Relaxed structures: TiSSe

Sheets with different numbers of (0001) layers were taken from layered TiSSe, stacked as in the bulk. Indices refer to the conventional cell of the ordered crystal (P3m1). Each sheet stands free in vacuum, and its atoms and in-plane lattice relaxed.

TiSSe (P3m1), relaxed in PBE+D3(BJ) (GPAW):
{"group": "P3m1", "cell": {"a": 3.421, "c": 17.122}, "sites": [["S", "1b", "1/3", "2/3", 0.0901], ["S", "1c", "2/3", "1/3", 0.2461], ["S", "1c", "2/3", "1/3", 0.5792], ["Se", "1b", "1/3", "2/3", 0.4202], ["Se", "1b", "1/3", "2/3", 0.7534], ["Se", "1c", "2/3", "1/3", 0.916], ["Ti", "1a", 0, 0, 0.0105], ["Ti", "1a", 0, 0, 0.3257], ["Ti", "1a", 0, 0, 0.6589]]}

A sheet of TiSSe (P3m1), 2 layers, relaxed in PBE+D3(BJ) (GPAW):
6
Lattice="3.4154 0 0 -1.7077 2.9578 0 0 0 21.6449" pbc="T T F"
Se 0 1.972 6.456
Ti 0 0 8.097
S 1.708 0.986 9.457
S 0 1.972 12.188
Ti 0 0 13.548
Se 1.708 0.986 15.189

A sheet of TiSSe (P3m1), 3 layers, relaxed in PBE+D3(BJ) (GPAW):
9
Lattice="3.4153 0 0 -1.7077 2.9577 0 0 0 27.3635" pbc="T T F"
Se 0 1.972 6.434
Ti 0 0 8.076
S 1.708 0.986 9.434
S 0 1.972 12.156
Ti 0 0 13.52
Se 1.708 0.986 15.147
S 0 1.972 17.932
Ti 0 0 19.292
Se 1.708 0.986 20.934
